Relaxed structures from a DFT study of Cu on B's site in BN (F-43m)

They can include metastable forms and reference structures, such as a clean host or a free molecule. Learned potentials proposed many of the starting structures, and made any amorphous part.

A periodic cell (B139CuN140, atomic moments summing to 1.7 μB), relaxed in r2SCAN:
280
Lattice="0 -10.829 -7.2194 10.829 7.2194 0 7.2194 0 10.829" pbc="T T T"
N 2.731 -8.1 -6.313
N 1.021 -9.805 -6.192
N 9.811 -4.635 -6.194
B 3.621 -9.022 -5.409
B 1.81 -7.208 -5.412
B 5.416 -7.221 -5.414
B 7.21 -5.419 -5.41
B 8.999 -3.614 -5.396
B 10.834 -1.776 -5.395
N 2.73 -9.924 -4.49
N 0.905 -8.096 -4.491
N 4.517 -8.121 -4.509
N 2.713 -6.314 -4.513
N 6.315 -6.321 -4.51
N 4.516 -4.513 -4.516
N 8.1 -4.516 -4.493
N 6.317 -2.706 -4.515
N 9.926 -2.706 -4.514
B 1.809 -9.018 -3.602
B 3.612 -7.218 -3.61
B 7.219 -7.223 -3.607
B 1.808 -5.416 -3.613
B 5.415 -5.415 -3.61
B 9.019 -5.42 -3.601
B 3.616 -3.613 -3.615
B 7.211 -3.608 -3.603
B 10.827 -3.609 -3.612
B 9.022 -1.802 -3.611
B 10.827 0.012 -3.602
N 2.708 -8.117 -2.706
N 6.318 -8.124 -2.705
N 4.514 -6.318 -2.71
N 8.12 -6.321 -2.703
N 2.715 -4.52 -2.714
N 6.316 -4.512 -2.707
N 9.925 -4.513 -2.708
N 4.523 -2.713 -2.714
N 8.121 -2.706 -2.708
N 11.729 -2.705 -2.711
N 6.318 -0.903 -2.709
N 9.924 -0.899 -2.708
N 8.12 0.903 -2.708
N 11.731 0.909 -2.704
B 3.608 -9.022 -1.807
B 5.415 -7.217 -1.809
B 3.614 -5.418 -1.808
B 7.219 -5.413 -1.806
B 10.828 -5.415 -1.805
B 1.819 -3.626 -1.812
B 5.419 -3.613 -1.805
B 9.023 -3.608 -1.806
B 12.63 -3.609 -1.809
B 3.628 -1.819 -1.812
B 7.22 -1.804 -1.806
B 10.826 -1.802 -1.807
B 5.417 -0.002 -1.806
B 9.021 0.001 -1.805
B 12.632 0.004 -1.805
B 7.219 1.804 -1.806
B 10.828 1.808 -1.804
N 1.068 -1.074 -1.018
N 4.507 -8.115 -0.91
N 8.123 -8.124 -0.901
N 2.706 -6.314 -0.905
N 6.319 -6.312 -0.911
N 9.926 -6.318 -0.902
N 4.525 -4.523 -0.905
N 8.123 -4.511 -0.904
N 11.729 -4.511 -0.904
N 2.753 -2.752 -0.906
N 6.32 -2.708 -0.903
N 9.926 -2.706 -0.905
N 13.527 -2.705 -0.912
N 4.517 -0.907 -0.904
N 8.121 -0.902 -0.902
N 11.727 -0.899 -0.906
N 6.317 0.901 -0.903
N 9.924 0.904 -0.903
N 8.12 2.705 -0.903
N 11.734 2.706 -0.903
N 9.93 4.507 -0.901
B 5.406 -9.014 -0.012
B 3.605 -7.214 -0.004
B 7.219 -7.208 -0.012
B 5.419 -5.415 -0.004
B 9.025 -5.414 -0.001
B 12.632 -5.414 -0.001
B 3.63 -3.629 -0.002
B 7.221 -3.61 -0.001
B 10.828 -3.608 -0.002
B 14.425 -3.606 -0.013
B 1.852 -1.854 -0.02
B 5.418 -1.808 0.001
B 9.024 -1.805 -0.001
B 12.627 -1.801 -0.006
B 3.614 -0.006 0.001
B 7.219 -0.001 0
B 10.825 0.002 -0.002
B 5.413 1.801 0
B 9.022 1.803 0
B 12.633 1.806 0
B 7.209 3.599 -0.001
B 10.831 3.606 0.002
B 8.999 5.388 0.006
N 6.309 -8.088 0.872
N 4.507 -6.307 0.897
N 8.123 -6.314 0.9
N 11.731 -6.317 0.901
N 2.708 -4.514 0.902
N 6.32 -4.512 0.902
N 9.927 -4.511 0.901
N 13.533 -4.511 0.899
N 4.519 -2.712 0.904
N 8.123 -2.707 0.902
N 11.729 -2.705 0.899
N 15.308 -2.697 0.872
N 2.716 -0.908 0.902
N 6.319 -0.904 0.903
N 9.925 -0.902 0.901
N 13.524 -0.894 0.895
N 4.514 0.9 0.904
N 8.12 0.901 0.903
N 11.726 0.905 0.901
N 6.312 2.701 0.903
N 9.923 2.705 0.904
N 8.099 4.489 0.907
N 11.735 4.502 0.902
B 7.19 -8.988 1.782
B 5.401 -7.201 1.797
B 9.024 -7.218 1.804
B 7.221 -5.413 1.803
B 10.829 -5.413 1.802
B 5.418 -3.61 1.806
B 9.025 -3.609 1.804
B 12.632 -3.607 1.801
B 16.209 -3.58 1.782
B 3.615 -1.808 1.806
B 7.221 -1.806 1.805
B 10.828 -1.804 1.803
B 14.421 -1.789 1.796
B 1.831 0.004 1.826
B 5.416 -0.003 1.807
B 9.024 -0.001 1.805
B 12.626 0.007 1.802
B 7.217 1.8 1.806
B 10.826 1.805 1.806
B 14.433 1.81 1.804
B 9.018 3.597 1.811
B 12.634 3.607 1.805
B 10.823 5.386 1.826
N 6.15 -9.754 2.587
N 8.118 -8.117 2.708
N 6.314 -6.312 2.705
N 9.929 -6.315 2.705
N 4.511 -4.51 2.707
N 8.123 -4.512 2.706
N 11.733 -4.511 2.704
N 15.338 -4.507 2.708
N 6.32 -2.709 2.708
N 9.927 -2.707 2.706
N 13.533 -2.702 2.703
N 4.516 -0.905 2.711
N 8.123 -0.903 2.708
N 11.729 -0.9 2.705
N 15.295 -0.855 2.702
N 6.317 0.899 2.709
N 9.925 0.901 2.708
N 13.521 0.917 2.706
N 8.118 2.7 2.711
N 11.727 2.708 2.71
N 9.922 4.488 2.73
N 13.537 4.511 2.708
N 11.731 6.316 2.707
B 9.05 -8.998 3.616
B 7.216 -7.215 3.609
B 10.84 -7.21 3.608
B 5.412 -5.411 3.609
B 9.026 -5.414 3.607
B 12.637 -5.412 3.607
B 7.221 -3.61 3.61
B 10.831 -3.61 3.606
B 14.436 -3.604 3.608
B 5.417 -1.807 3.611
B 9.025 -1.806 3.609
B 12.632 -1.801 3.607
B 16.196 -1.754 3.585
B 3.621 -0.001 3.62
B 7.22 -0.003 3.612
B 10.828 0 3.61
B 14.418 0.023 3.605
B 5.418 1.803 3.613
B 9.023 1.8 3.614
B 12.627 1.811 3.61
B 10.827 3.599 3.621
B 14.438 3.61 3.61
B 12.635 5.413 3.611
N 8.123 -6.316 4.51
N 11.739 -6.312 4.511
N 6.317 -4.511 4.511
N 9.93 -4.513 4.508
N 13.537 -4.511 4.511
N 4.512 -2.708 4.513
N 8.124 -2.709 4.512
N 11.734 -2.707 4.508
N 15.334 -2.701 4.508
N 6.319 -0.904 4.514
N 9.928 -0.904 4.512
N 13.532 -0.897 4.51
N 17.141 -0.891 4.51
N 4.518 0.902 4.518
N 8.122 0.899 4.514
N 11.729 0.903 4.513
N 15.336 0.911 4.513
N 9.926 2.7 4.519
N 13.534 2.71 4.513
N 11.731 4.511 4.514
N 13.537 6.316 4.513
B 7.22 -5.416 5.411
B 10.834 -5.412 5.411
B 5.415 -3.609 5.414
B 9.028 -3.614 5.409
B 12.636 -3.609 5.412
B 7.221 -1.807 5.415
B 10.834 -1.807 5.409
B 14.436 -1.801 5.411
B 5.418 -0.001 5.419
B 9.025 -0.003 5.416
B 12.635 0.001 5.411
B 16.241 0.006 5.413
B 7.221 1.802 5.417
B 10.828 1.801 5.419
B 14.438 1.809 5.415
B 9.024 3.605 5.418
B 12.634 3.61 5.416
B 14.44 5.413 5.415
N 8.124 -4.52 6.308
N 6.318 -2.708 6.316
N 9.934 -2.713 6.308
N 8.125 -0.906 6.318
N 11.739 -0.904 6.308
N 15.34 -0.9 6.315
N 6.317 0.903 6.319
N 9.928 0.899 6.319
N 13.536 0.904 6.316
N 17.144 0.907 6.318
N 11.731 2.707 6.319
N 15.34 2.711 6.318
N 13.536 4.513 6.318
N 15.341 6.317 6.317
B 7.222 -3.623 7.206
B 9.035 -1.815 7.207
B 12.638 -1.806 7.214
B 7.221 -0.001 7.225
B 10.843 -0.005 7.209
B 14.438 0.001 7.218
B 9.023 1.8 7.225
B 12.635 1.805 7.219
B 16.242 1.807 7.219
B 10.829 3.608 7.22
B 14.439 3.611 7.22
B 16.247 5.417 7.224
N 8.131 -2.74 8.092
N 6.323 -0.897 8.13
N 9.959 -0.913 8.094
N 8.117 0.896 8.131
N 11.735 0.902 8.12
N 9.926 2.705 8.123
N 13.537 2.708 8.122
N 17.145 2.706 8.12
N 15.342 4.514 8.123
B 7.247 -1.842 9.002
B 9.058 -0.029 9.004
B 10.831 1.803 9.024
B 12.634 3.61 9.022
B 16.244 3.608 9.024
B 14.438 5.417 9.023
N 9.931 0.897 9.929
N 11.734 2.707 9.925
N 13.535 4.512 9.925
Cu 7.219 0.003 10.755

A periodic cell (B139CuN140, charge +2), relaxed in r2SCAN:
280
Lattice="0 -10.829 -7.2194 10.829 7.2194 0 7.2194 0 10.829" pbc="T T T"
N 2.733 -8.087 -6.311
N 1.01 -9.76 -6.203
N 9.828 -4.698 -6.183
B 3.619 -9.017 -5.412
B 1.81 -7.196 -5.41
B 5.414 -7.22 -5.416
B 7.209 -5.423 -5.412
B 9.011 -3.608 -5.392
B 10.822 -1.752 -5.383
N 2.718 -9.914 -4.497
N 0.911 -8.088 -4.487
N 4.516 -8.119 -4.508
N 2.714 -6.308 -4.509
N 6.314 -6.321 -4.508
N 4.517 -4.509 -4.513
N 8.114 -4.526 -4.5
N 6.323 -2.706 -4.514
N 9.932 -2.704 -4.513
B 1.805 -9.016 -3.596
B 3.611 -7.218 -3.609
B 7.219 -7.224 -3.606
B 1.803 -5.414 -3.61
B 5.414 -5.412 -3.61
B 9.024 -5.426 -3.594
B 3.611 -3.61 -3.612
B 7.212 -3.6 -3.601
B 10.829 -3.611 -3.602
B 9.019 -1.796 -3.604
B 10.819 0.017 -3.595
N 2.711 -8.117 -2.702
N 6.318 -8.124 -2.705
N 4.514 -6.316 -2.709
N 8.121 -6.321 -2.702
N 2.713 -4.519 -2.71
N 6.319 -4.51 -2.71
N 9.927 -4.512 -2.706
N 4.518 -2.711 -2.71
N 8.122 -2.705 -2.709
N 11.732 -2.704 -2.706
N 6.315 -0.903 -2.707
N 9.925 -0.898 -2.705
N 8.118 0.901 -2.707
N 11.732 0.908 -2.701
B 3.611 -9.025 -1.804
B 5.418 -7.216 -1.808
B 3.612 -5.418 -1.804
B 7.221 -5.408 -1.806
B 10.832 -5.415 -1.802
B 1.807 -3.631 -1.809
B 5.416 -3.607 -1.802
B 9.025 -3.606 -1.803
B 12.633 -3.613 -1.805
B 3.618 -1.812 -1.805
B 7.217 -1.801 -1.802
B 10.826 -1.802 -1.802
B 5.412 0 -1.804
B 9.018 0 -1.801
B 12.631 0.001 -1.8
B 7.213 1.799 -1.805
B 10.821 1.802 -1.801
N 1.007 -1.065 -1.016
N 4.512 -8.116 -0.907
N 8.125 -8.119 -0.903
N 2.708 -6.316 -0.902
N 6.319 -6.306 -0.912
N 9.929 -6.315 -0.903
N 4.518 -4.516 -0.906
N 8.124 -4.507 -0.905
N 11.734 -4.51 -0.902
N 2.73 -2.74 -0.909
N 6.316 -2.706 -0.903
N 9.928 -2.705 -0.903
N 13.537 -2.704 -0.904
N 4.507 -0.905 -0.902
N 8.119 -0.902 -0.901
N 11.731 -0.901 -0.902
N 6.311 0.899 -0.901
N 9.924 0.901 -0.9
N 8.115 2.698 -0.902
N 11.732 2.699 -0.901
N 9.923 4.488 -0.901
B 5.416 -9.013 -0.014
B 3.608 -7.217 -0.001
B 7.227 -7.197 -0.019
B 5.419 -5.41 -0.003
B 9.029 -5.406 -0.004
B 12.635 -5.414 -0.001
B 3.62 -3.624 0.008
B 7.221 -3.606 0
B 10.831 -3.606 0
B 14.431 -3.616 -0.009
B 1.822 -1.855 0.006
B 5.414 -1.806 0.003
B 9.023 -1.804 0.001
B 12.631 -1.804 0
B 3.607 -0.002 0.001
B 7.215 -0.003 0.002
B 10.825 -0.002 0.003
B 5.409 1.8 -0.001
B 9.017 1.796 0.003
B 12.633 1.798 0.004
B 7.202 3.589 -0.003
B 10.824 3.586 0.005
B 8.993 5.358 0.01
N 6.315 -8.076 0.866
N 4.51 -6.306 0.898
N 8.126 -6.306 0.895
N 11.734 -6.313 0.902
N 2.709 -4.517 0.905
N 6.318 -4.509 0.901
N 9.931 -4.506 0.9
N 13.542 -4.51 0.904
N 4.511 -2.71 0.904
N 8.122 -2.705 0.902
N 11.735 -2.705 0.902
N 15.333 -2.692 0.89
N 2.696 -0.905 0.898
N 6.314 -0.904 0.904
N 9.927 -0.903 0.904
N 13.533 -0.897 0.9
N 4.505 0.9 0.904
N 8.118 0.898 0.906
N 11.73 0.9 0.904
N 6.307 2.696 0.904
N 9.922 2.696 0.908
N 8.094 4.473 0.912
N 11.731 4.487 0.909
B 7.217 -8.96 1.761
B 5.41 -7.194 1.794
B 9.033 -7.199 1.795
B 7.223 -5.404 1.801
B 10.834 -5.405 1.8
B 5.416 -3.609 1.807
B 9.027 -3.605 1.803
B 12.635 -3.607 1.803
B 16.231 -3.61 1.783
B 3.609 -1.813 1.811
B 7.219 -1.806 1.806
B 10.829 -1.804 1.805
B 14.428 -1.793 1.801
B 1.813 -0.005 1.825
B 5.412 -0.005 1.807
B 9.023 -0.004 1.808
B 12.63 0.002 1.807
B 7.213 1.795 1.807
B 10.827 1.796 1.811
B 14.436 1.807 1.808
B 9.015 3.582 1.819
B 12.636 3.593 1.815
B 10.821 5.349 1.853
N 6.222 -9.742 2.574
N 8.126 -8.094 2.701
N 6.317 -6.306 2.703
N 9.934 -6.306 2.704
N 4.512 -4.511 2.708
N 8.125 -4.508 2.706
N 11.737 -4.508 2.706
N 15.355 -4.511 2.716
N 6.317 -2.708 2.708
N 9.929 -2.706 2.707
N 13.543 -2.704 2.707
N 4.508 -0.905 2.709
N 8.121 -0.905 2.71
N 11.733 -0.903 2.708
N 15.317 -0.865 2.7
N 6.314 0.897 2.71
N 9.926 0.897 2.711
N 13.53 0.91 2.709
N 8.116 2.692 2.716
N 11.731 2.699 2.715
N 9.921 4.466 2.747
N 13.534 4.508 2.71
N 11.725 6.314 2.709
B 9.048 -8.97 3.607
B 7.22 -7.195 3.606
B 10.843 -7.199 3.602
B 5.412 -5.407 3.61
B 9.028 -5.405 3.605
B 12.639 -5.408 3.606
B 7.22 -3.608 3.609
B 10.832 -3.606 3.606
B 14.441 -3.606 3.609
Cu 18.014 -3.609 3.616
B 5.415 -1.81 3.611
B 9.025 -1.806 3.609
B 12.634 -1.802 3.61
B 16.217 -1.748 3.602
B 3.617 -0.009 3.619
B 7.219 -0.006 3.612
B 10.83 -0.003 3.612
B 14.424 0.021 3.613
B 5.417 1.801 3.612
B 9.025 1.794 3.617
B 12.631 1.803 3.615
B 10.831 3.585 3.631
B 14.439 3.606 3.613
B 12.636 5.405 3.617
N 8.126 -6.308 4.512
N 11.741 -6.308 4.512
N 6.317 -4.511 4.512
N 9.931 -4.509 4.51
N 13.544 -4.51 4.512
N 4.511 -2.708 4.513
N 8.123 -2.708 4.513
N 11.736 -2.707 4.511
N 15.357 -2.706 4.504
N 6.316 -0.905 4.514
N 9.928 -0.905 4.514
N 13.539 -0.9 4.512
N 17.146 -0.877 4.513
N 4.514 0.903 4.516
N 8.121 0.897 4.516
N 11.732 0.899 4.516
N 15.337 0.911 4.514
N 9.928 2.694 4.524
N 13.535 2.708 4.516
N 11.733 4.508 4.517
N 13.537 6.316 4.513
B 7.215 -5.411 5.413
B 10.833 -5.407 5.411
B 5.411 -3.612 5.413
B 9.024 -3.61 5.409
B 12.636 -3.605 5.413
B 7.219 -1.809 5.412
B 10.831 -1.804 5.412
B 14.438 -1.797 5.415
B 5.417 -0.005 5.415
B 9.027 -0.003 5.415
B 12.635 0.002 5.415
B 16.234 0.017 5.42
B 7.224 1.803 5.414
B 10.831 1.799 5.42
B 14.435 1.809 5.418
B 9.03 3.606 5.417
B 12.635 3.608 5.418
B 14.438 5.409 5.415
N 8.123 -4.517 6.313
N 6.316 -2.712 6.316
N 9.93 -2.712 6.313
N 8.123 -0.907 6.319
N 11.734 -0.905 6.316
N 15.342 -0.899 6.317
N 6.318 0.904 6.318
N 9.929 0.899 6.321
N 13.535 0.903 6.319
N 17.144 0.908 6.32
N 11.732 2.706 6.32
N 15.339 2.708 6.319
N 13.538 4.513 6.32
N 15.341 6.316 6.318
B 7.209 -3.627 7.206
B 9.025 -1.814 7.207
B 12.635 -1.801 7.218
B 7.222 -0.001 7.214
B 10.836 0.005 7.214
B 14.434 0.003 7.222
B 9.031 1.811 7.214
B 12.633 1.807 7.22
B 16.234 1.805 7.221
B 10.833 3.614 7.217
B 14.435 3.607 7.219
B 16.239 5.406 7.214
N 8.128 -2.741 8.098
N 6.322 -0.904 8.122
N 9.939 -0.917 8.109
N 8.118 0.907 8.121
N 11.728 0.902 8.123
N 9.928 2.712 8.121
N 13.535 2.706 8.123
N 17.142 2.701 8.12
N 15.342 4.509 8.124
B 7.21 -1.857 8.995
B 9.033 0.005 9.008
B 10.83 1.813 9.02
B 12.634 3.611 9.02
B 16.232 3.594 9.021
B 14.438 5.41 9.022
N 9.918 0.903 9.932
N 11.732 2.71 9.926
N 13.538 4.511 9.927

A periodic cell (B139CuN140, charge -1, atomic moments summing to 0.9 μB), relaxed in r2SCAN:
280
Lattice="0 -10.829 -7.2194 10.829 7.2194 0 7.2194 0 10.829" pbc="T T T"
N 2.737 -8.091 -6.311
N 1.017 -9.771 -6.159
N 9.812 -4.667 -6.16
B 3.616 -9.018 -5.405
B 1.813 -7.207 -5.406
B 5.416 -7.22 -5.411
B 7.215 -5.422 -5.406
B 9.019 -3.639 -5.391
B 10.852 -1.77 -5.382
N 2.734 -9.92 -4.479
N 0.905 -8.078 -4.471
N 4.518 -8.119 -4.505
N 2.716 -6.309 -4.51
N 6.313 -6.321 -4.506
N 4.519 -4.511 -4.515
N 8.095 -4.518 -4.48
N 6.322 -2.707 -4.516
N 9.928 -2.705 -4.502
B 1.809 -9.011 -3.598
B 3.612 -7.216 -3.608
B 7.218 -7.223 -3.604
B 1.809 -5.413 -3.612
B 5.415 -5.414 -3.608
B 9.018 -5.425 -3.596
B 3.617 -3.612 -3.615
B 7.213 -3.612 -3.601
B 10.827 -3.609 -3.609
B 9.027 -1.806 -3.61
B 10.831 0.019 -3.594
N 2.71 -8.113 -2.699
N 6.317 -8.123 -2.704
N 4.513 -6.315 -2.708
N 8.118 -6.323 -2.697
N 2.715 -4.518 -2.714
N 6.312 -4.51 -2.702
N 9.924 -4.514 -2.701
N 4.522 -2.711 -2.714
N 8.12 -2.705 -2.703
N 11.73 -2.702 -2.704
N 6.317 -0.903 -2.709
N 9.924 -0.897 -2.702
N 8.12 0.901 -2.707
N 11.732 0.917 -2.696
B 3.609 -9.019 -1.804
B 5.415 -7.215 -1.807
B 3.613 -5.415 -1.807
B 7.217 -5.411 -1.806
B 10.828 -5.415 -1.802
B 1.812 -3.62 -1.816
B 5.415 -3.611 -1.805
B 9.024 -3.609 -1.804
B 12.63 -3.607 -1.808
B 3.618 -1.814 -1.814
B 7.219 -1.804 -1.805
B 10.827 -1.801 -1.805
B 5.412 -0.003 -1.804
B 9.022 0.001 -1.803
B 12.633 0.009 -1.801
B 7.218 1.803 -1.804
B 10.829 1.812 -1.8
N 1.02 -1.063 -1.059
N 4.508 -8.113 -0.909
N 8.123 -8.123 -0.904
N 2.706 -6.311 -0.902
N 6.318 -6.306 -0.912
N 9.926 -6.319 -0.9
N 4.518 -4.517 -0.903
N 8.122 -4.51 -0.901
N 11.731 -4.511 -0.9
N 2.736 -2.739 -0.909
N 6.316 -2.706 -0.902
N 9.926 -2.704 -0.901
N 13.527 -2.704 -0.911
N 4.511 -0.906 -0.904
N 8.119 -0.901 -0.899
N 11.728 -0.897 -0.903
N 6.315 0.9 -0.901
N 9.923 0.904 -0.9
N 8.118 2.702 -0.901
N 11.732 2.708 -0.902
N 9.928 4.502 -0.902
B 5.409 -9.012 -0.012
B 3.607 -7.212 -0.003
B 7.218 -7.204 -0.015
B 5.416 -5.412 -0.004
B 9.025 -5.414 0.001
B 12.635 -5.414 0.002
B 3.617 -3.618 -0.004
B 7.218 -3.608 0
B 10.83 -3.608 -0.001
B 14.429 -3.605 -0.012
B 1.811 -1.828 -0.031
B 5.411 -1.805 0
B 9.023 -1.804 0.001
B 12.63 -1.8 -0.005
B 3.597 -0.002 0.001
B 7.216 -0.001 0.002
B 10.826 0.004 0
B 5.407 1.799 0.002
B 9.021 1.805 0.003
B 12.632 1.809 0
B 7.209 3.597 0.005
B 10.827 3.611 0.002
B 9.017 5.391 0.03
N 6.314 -8.079 0.86
N 4.507 -6.306 0.897
N 8.124 -6.311 0.899
N 11.731 -6.318 0.903
N 2.705 -4.512 0.903
N 6.317 -4.509 0.901
N 9.928 -4.509 0.901
N 13.536 -4.511 0.902
N 4.511 -2.707 0.903
N 8.121 -2.706 0.903
N 11.732 -2.704 0.901
N 15.312 -2.699 0.868
N 2.697 -0.898 0.899
N 6.315 -0.904 0.905
N 9.926 -0.901 0.903
N 13.528 -0.894 0.896
N 4.508 0.9 0.906
N 8.118 0.9 0.906
N 11.727 0.905 0.902
N 6.308 2.697 0.905
N 9.921 2.703 0.907
N 8.093 4.479 0.91
N 11.727 4.503 0.904
B 7.195 -8.991 1.771
B 5.408 -7.205 1.792
B 9.022 -7.22 1.807
B 3.604 -5.409 1.802
B 7.219 -5.413 1.803
B 10.831 -5.414 1.804
B 5.412 -3.608 1.804
B 9.025 -3.609 1.804
B 12.639 -3.607 1.803
B 16.238 -3.577 1.78
B 3.598 -1.8 1.801
B 7.218 -1.805 1.805
B 10.83 -1.804 1.804
B 14.432 -1.794 1.794
B 1.81 0.03 1.83
B 5.409 -0.002 1.807
B 9.023 -0.001 1.806
B 12.63 0.006 1.802
B 7.213 1.799 1.809
B 10.825 1.806 1.807
B 9.016 3.596 1.818
B 12.627 3.612 1.802
B 10.805 5.382 1.84
N 6.199 -9.768 2.549
N 8.121 -8.112 2.705
N 6.315 -6.311 2.702
N 9.932 -6.313 2.705
N 4.509 -4.509 2.706
N 8.124 -4.511 2.705
N 11.735 -4.511 2.704
N 15.351 -4.507 2.711
N 6.317 -2.708 2.707
N 9.928 -2.707 2.706
N 13.54 -2.704 2.702
N 4.51 -0.903 2.709
N 8.121 -0.904 2.708
N 11.732 -0.901 2.705
N 15.313 -0.868 2.698
N 6.314 0.898 2.711
N 9.925 0.899 2.71
N 13.527 0.912 2.706
N 8.115 2.695 2.716
N 11.728 2.704 2.712
N 13.531 4.514 2.707
N 11.728 6.317 2.719
N 9.922 4.47 2.751
B 9.031 -9.002 3.639
B 7.22 -7.22 3.607
B 10.841 -7.209 3.613
B 5.413 -5.413 3.607
B 9.027 -5.416 3.607
B 12.643 -5.411 3.609
B 7.22 -3.611 3.608
B 10.835 -3.61 3.606
B 14.453 -3.608 3.608
B 5.412 -1.806 3.609
B 9.025 -1.807 3.609
B 12.64 -1.805 3.605
B 16.238 -1.78 3.576
B 3.617 0.004 3.622
B 7.217 -0.004 3.613
B 10.831 -0.001 3.61
B 14.43 0.013 3.602
B 5.416 1.804 3.616
B 9.022 1.798 3.617
B 12.63 1.808 3.609
B 10.824 3.593 3.628
B 14.434 3.612 3.607
B 12.629 5.418 3.611
N 8.126 -6.315 4.509
N 11.743 -6.309 4.512
N 6.316 -4.511 4.509
N 9.932 -4.513 4.506
N 13.543 -4.511 4.512
N 4.509 -2.708 4.51
N 8.124 -2.711 4.509
N 11.737 -2.708 4.506
N 15.353 -2.711 4.505
N 6.316 -0.906 4.512
N 9.929 -0.906 4.51
N 13.54 -0.902 4.507
N 17.148 -0.891 4.511
N 4.519 0.903 4.522
N 8.121 0.896 4.514
N 11.732 0.9 4.512
N 15.339 0.909 4.511
N 9.926 2.692 4.526
N 13.534 2.709 4.513
N 11.731 4.509 4.52
N 13.537 6.317 4.517
B 7.221 -5.419 5.408
B 10.837 -5.412 5.413
B 5.413 -3.609 5.412
B 9.029 -3.616 5.407
B 12.642 -3.609 5.411
B 7.22 -1.808 5.413
B 10.836 -1.809 5.408
B 14.451 -1.809 5.405
B 5.417 0 5.419
B 9.025 -0.006 5.416
B 12.64 -0.003 5.409
B 16.247 0.001 5.409
B 7.22 1.803 5.418
B 10.829 1.796 5.421
B 14.439 1.806 5.414
B 9.024 3.603 5.42
B 12.633 3.61 5.418
B 14.438 5.415 5.415
N 8.124 -4.524 6.303
N 6.316 -2.711 6.31
N 9.935 -2.715 6.304
N 8.125 -0.909 6.312
N 11.743 -0.905 6.306
N 15.344 -0.903 6.314
N 6.317 0.904 6.316
N 9.93 0.895 6.316
N 13.537 0.902 6.316
N 17.144 0.908 6.318
N 11.732 2.704 6.32
N 15.34 2.709 6.317
N 13.537 4.512 6.32
N 15.339 6.316 6.314
B 7.222 -3.627 7.201
B 9.033 -1.819 7.205
B 12.64 -1.807 7.212
B 7.221 -0.002 7.221
B 10.841 -0.008 7.209
B 14.44 -0.002 7.216
B 9.022 1.797 7.222
B 12.634 1.803 7.222
B 16.242 1.805 7.219
B 10.827 3.606 7.223
B 14.441 3.612 7.222
B 16.247 5.417 7.22
N 8.126 -2.751 8.078
N 6.32 -0.904 8.111
N 9.957 -0.912 8.089
N 8.12 0.9 8.113
N 11.733 0.9 8.122
N 9.925 2.704 8.124
N 13.537 2.707 8.123
N 17.143 2.703 8.119
N 15.344 4.513 8.124
B 7.245 -1.84 8.991
B 9.032 -0.035 9.001
B 10.821 1.798 9.03
B 12.635 3.609 9.025
B 16.246 3.61 9.028
B 14.448 5.42 9.029
N 9.918 0.896 9.932
N 11.732 2.707 9.927
N 13.537 4.511 9.926
Cu 7.22 0 10.826
